Relaxed structures: Fe14AlSi

In Fe14AlSi, one Fe atom in 28 (site 3 of 5) was replaced by Cr or Ni. All runs used one cell of 32 atoms, in which the atoms and the lattice relaxed.

Cr substituting for Fe (site 3 of 5) in Fe14AlSi (P4/mmm), 1 in 28, spin-polarized, relaxed in r2SCAN (doubtful):
{"group": "Fmmm", "cell": {"a": 11.276, "b": 11.565, "c": 11.576}, "sites": [["Al", "8i", 0, 0, 0.2519], ["Cr", "4a", 0, 0, 0], ["Fe", "4b", 0, 0, 0.5], ["Fe", "8c", 0, 0.25, 0.25], ["Fe", "8d", 0.25, 0, 0.25], ["Fe", "8e", 0.25, 0.25, 0], ["Fe", "8f", 0.25, 0.25, 0.25], ["Fe", "8g", 0.2491, 0, 0], ["Fe", "32p", 0.1275, 0.1271, 0.1249], ["Fe", "32p", 0.128, 0.1255, 0.3767], ["Si", "8h", 0, 0.2476, 0.5]]}

Cr substituting for Fe (site 3 of 5) in Fe14AlSi (P4/mmm), 1 in 28, spin-polarized, relaxed in PBEsol (doubtful):
{"group": "Fmmm", "cell": {"a": 11.149, "b": 11.16, "c": 11.196}, "sites": [["Al", "8i", 0, 0, 0.2518], ["Cr", "4a", 0, 0, 0], ["Fe", "4b", 0, 0, 0.5], ["Fe", "8c", 0, 0.25, 0.25], ["Fe", "8d", 0.25, 0, 0.25], ["Fe", "8e", 0.25, 0.25, 0], ["Fe", "8f", 0.25, 0.25, 0.25], ["Fe", "8g", 0.2495, 0, 0], ["Fe", "32p", 0.1257, 0.1257, 0.1228], ["Fe", "32p", 0.1275, 0.1263, 0.377], ["Si", "8h", 0, 0.2485, 0.5]]}

Ni substituting for Fe (site 3 of 5) in Fe14AlSi (P4/mmm), 1 in 28, spin-polarized, relaxed in r2SCAN:
{"group": "Fmmm", "cell": {"a": 11.255, "b": 11.474, "c": 11.623}, "sites": [["Al", "8h", 0, 0.2487, 0], ["Fe", "4a", 0, 0, 0], ["Fe", "8c", 0, 0.25, 0.25], ["Fe", "8d", 0.25, 0, 0.25], ["Fe", "8e", 0.25, 0.25, 0], ["Fe", "8f", 0.25, 0.25, 0.25], ["Fe", "8g", 0.2485, 0, 0.5], ["Fe", "32p", 0.1256, 0.1228, 0.3734], ["Fe", "32p", 0.1286, 0.1241, 0.1254], ["Ni", "4b", 0, 0, 0.5], ["Si", "8i", 0, 0, 0.2447]]}

Ni substituting for Fe (site 3 of 5) in Fe14AlSi (P4/mmm), 1 in 28, spin-polarized, relaxed in PBEsol:
{"group": "Fmmm", "cell": {"a": 11.147, "b": 11.192, "c": 11.209}, "sites": [["Al", "8g", 0.2499, 0, 0], ["Fe", "4a", 0, 0, 0], ["Fe", "8c", 0, 0.25, 0.25], ["Fe", "8d", 0.25, 0, 0.25], ["Fe", "8e", 0.25, 0.25, 0], ["Fe", "8f", 0.25, 0.25, 0.25], ["Fe", "8h", 0, 0.2485, 0.5], ["Fe", "32p", 0.1233, 0.1266, 0.3725], ["Fe", "32p", 0.1234, 0.1277, 0.126], ["Ni", "4b", 0, 0, 0.5], ["Si", "8i", 0, 0, 0.2474]]}
